Crystal record: WHfSe4 (Cm)

WHfSe4 was modelled from WMoSe4 (Cm; itself made from MoSe2 by substitution) by replacing Mo by Hf.

Method
We optimised the atoms and lattice with plane-wave r2SCAN+D3(BJ) in VASP, keeping the symmetry. For comparison we relaxed it with rev-vdW-DF2 (Quantum ESPRESSO).

Computing times, on virtual CPUs of a shared Intel Xeon server
Method | k-points | One run
r2SCAN+D3(BJ) (VASP) | 12×7×6 | not given
r2SCAN+D3(BJ) (GPAW) | 12×7×6 | 6.3 min on 8 CPUs
rev-vdW-DF2 (Quantum ESPRESSO) | 12×7×6 | not given
r2SCAN+rVV10 (VASP) | 12×7×6 | not given
One run is the wall time to compute the 6-atom cell from scratch, at fixed geometry with those k-points, plus any analysis of its bands, orbitals and charges, which differs between methods.

The density of states is a broadened average over interpolated bands, and can be 20% or more from the value at the Fermi level itself. The k-mesh alone can make changes of about 3% in the density of states, so its trend here is hardly resolved.

Properties
Method | Formation energy (eV/atom) | Volume per atom (Å³) | Density of states at E_F (states/eV per atom)
r2SCAN+D3(BJ) | −0.881 | 22.35 | 0.45
rev-vdW-DF2 | −0.773 | 22.23 | 0.54

It has no band gap in r2SCAN+D3(BJ), and the states at the Fermi level are mainly W d and Se p.

Stability
At 0 K, local-orbital optB88-vdW in the program CP2K finds no imaginary vibration at the zone centre.

Structure
data_WHfSe4
_symmetry_space_group_name_H-M 'Cm'
_symmetry_Int_Tables_number 8
_cell_length_a 13.08
_cell_length_b 3.437
_cell_length_c 6.053
_cell_angle_alpha 90
_cell_angle_beta 99.69
_cell_angle_gamma 90
loop_
_atom_site_label
_atom_site_fract_x
_atom_site_fract_y
_atom_site_fract_z
Se1 0.6247 0 0.2224
Se2 0.3753 0 0.1325
Se3 0.134 0 0.7078
Se4 0.8664 0 0.6094
Hf1 0.5002 0 0.8161
W1 0.0004 0 0.3453